Relaxed structures: MgF2

Biaxial strain was applied to MgF2 in the (110) plane. Positive strain is tensile. The atoms and the rest of the lattice relaxed, so that the only stress is the imposed one.

MgF2 (P42/mnm), relaxed in TM (VASP):
{"group": "P4_2/mnm", "cell": {"a": 4.603, "c": 3.046}, "sites": [["F", "4f", 0.1973, 0.8027, 0.5], ["Mg", "2a", 0, 0, 0]]}

MgF2 (P42/mnm), +1% biaxial strain in the (110) plane, relaxed in r2SCAN (our DFT code):
{"group": "Cmmm", "cell": {"a": 6.512, "b": 6.602, "c": 3.077}, "sites": [["F", "4g", 0.1965, 0.5, 0], ["F", "4j", 0, 0.1966, 0.5], ["Mg", "2a", 0, 0, 0], ["Mg", "2c", 0, 0.5, 0.5]]}

MgF2 (P42/mnm), +1% biaxial strain in the (110) plane, relaxed in PBEsol (our DFT code):
{"group": "Cmmm", "cell": {"a": 6.535, "b": 6.626, "c": 3.093}, "sites": [["F", "4g", 0.1961, 0.5, 0], ["F", "4j", 0, 0.1962, 0.5], ["Mg", "2a", 0, 0, 0], ["Mg", "2c", 0, 0.5, 0.5]]}

MgF2 (P42/mnm), +1% biaxial strain in the (110) plane, relaxed in TM (VASP):
{"group": "Cmmm", "cell": {"a": 6.485, "b": 6.574, "c": 3.076}, "sites": [["F", "4g", 0.1967, 0.5, 0], ["F", "4j", 0, 0.1969, 0.5], ["Mg", "2a", 0, 0, 0], ["Mg", "2c", 0, 0.5, 0.5]]}

MgF2 (P42/mnm), +1% biaxial strain in the (110) plane, relaxed in LDA (CP2K):
{"group": "Cmmm", "cell": {"a": 6.448, "b": 6.535, "c": 3.101}, "sites": [["F", "4g", 0.1956, 0.5, 0], ["F", "4j", 0, 0.1959, 0.5], ["Mg", "2a", 0, 0, 0], ["Mg", "2c", 0, 0.5, 0.5]]}

MgF2 (P42/mnm), +2% biaxial strain in the (110) plane, relaxed in r2SCAN (our DFT code):
{"group": "Cmmm", "cell": {"a": 6.489, "b": 6.667, "c": 3.107}, "sites": [["F", "4g", 0.196, 0.5, 0], ["F", "4j", 0, 0.1962, 0.5], ["Mg", "2a", 0, 0, 0], ["Mg", "2c", 0, 0.5, 0.5]]}

MgF2 (P42/mnm), +2% biaxial strain in the (110) plane, relaxed in PBEsol (our DFT code):
{"group": "Cmmm", "cell": {"a": 6.511, "b": 6.692, "c": 3.124}, "sites": [["F", "4g", 0.1955, 0.5, 0], ["F", "4j", 0, 0.1957, 0.5], ["Mg", "2a", 0, 0, 0], ["Mg", "2c", 0, 0.5, 0.5]]}

MgF2 (P42/mnm), +2% biaxial strain in the (110) plane, relaxed in TM (VASP):
{"group": "Cmmm", "cell": {"a": 6.461, "b": 6.64, "c": 3.107}, "sites": [["F", "4g", 0.1961, 0.5, 0], ["F", "4j", 0, 0.1965, 0.5], ["Mg", "2a", 0, 0, 0], ["Mg", "2c", 0, 0.5, 0.5]]}

MgF2 (P42/mnm), +2% biaxial strain in the (110) plane, relaxed in LDA (CP2K):
{"group": "Cmmm", "cell": {"a": 6.426, "b": 6.6, "c": 3.132}, "sites": [["F", "4g", 0.1951, 0.5, 0], ["F", "4j", 0, 0.1954, 0.5], ["Mg", "2a", 0, 0, 0], ["Mg", "2c", 0, 0.5, 0.5]]}

MgF2 (P42/mnm), +3% biaxial strain in the (110) plane, relaxed in r2SCAN (our DFT code):
{"group": "Cmmm", "cell": {"a": 6.466, "b": 6.733, "c": 3.138}, "sites": [["F", "4g", 0.1955, 0.5, 0], ["F", "4j", 0, 0.1957, 0.5], ["Mg", "2a", 0, 0, 0], ["Mg", "2c", 0, 0.5, 0.5]]}

MgF2 (P42/mnm), +3% biaxial strain in the (110) plane, relaxed in PBEsol (our DFT code):
{"group": "Cmmm", "cell": {"a": 6.487, "b": 6.757, "c": 3.154}, "sites": [["F", "4g", 0.195, 0.5, 0], ["F", "4j", 0, 0.1952, 0.5], ["Mg", "2a", 0, 0, 0], ["Mg", "2c", 0, 0.5, 0.5]]}

MgF2 (P42/mnm), +3% biaxial strain in the (110) plane, relaxed in TM (VASP):
{"group": "Cmmm", "cell": {"a": 6.438, "b": 6.705, "c": 3.137}, "sites": [["F", "4g", 0.1956, 0.5, 0], ["F", "4j", 0, 0.196, 0.5], ["Mg", "2a", 0, 0, 0], ["Mg", "2c", 0, 0.5, 0.5]]}

MgF2 (P42/mnm), +3% biaxial strain in the (110) plane, relaxed in LDA (CP2K):
{"group": "Cmmm", "cell": {"a": 6.405, "b": 6.664, "c": 3.162}, "sites": [["F", "4g", 0.1945, 0.5, 0], ["F", "4j", 0, 0.195, 0.5], ["Mg", "2a", 0, 0, 0], ["Mg", "2c", 0, 0.5, 0.5]]}

MgF2 (P42/mnm), +3% biaxial strain in the (110) plane, other dimensions held, relaxed in r2SCAN (our DFT code):
{"group": "Cmmm", "cell": {"a": 6.536, "b": 6.733, "c": 3.138}, "sites": [["F", "4g", 0.1955, 0.5, 0], ["F", "4j", 0, 0.1955, 0.5], ["Mg", "2a", 0, 0, 0], ["Mg", "2c", 0, 0.5, 0.5]]}

MgF2 (P42/mnm), +3% biaxial strain in the (110) plane, other dimensions held, relaxed in PBEsol (our DFT code):
{"group": "Cmmm", "cell": {"a": 6.56, "b": 6.757, "c": 3.154}, "sites": [["F", "4g", 0.195, 0.5, 0], ["F", "4j", 0, 0.195, 0.5], ["Mg", "2a", 0, 0, 0], ["Mg", "2c", 0, 0.5, 0.5]]}

MgF2 (P42/mnm), +3% biaxial strain in the (110) plane, other dimensions held, relaxed in LDA (CP2K):
{"group": "Cmmm", "cell": {"a": 6.47, "b": 6.664, "c": 3.162}, "sites": [["F", "4g", 0.1947, 0.5, 0], ["F", "4j", 0, 0.1949, 0.5], ["Mg", "2a", 0, 0, 0], ["Mg", "2c", 0, 0.5, 0.5]]}
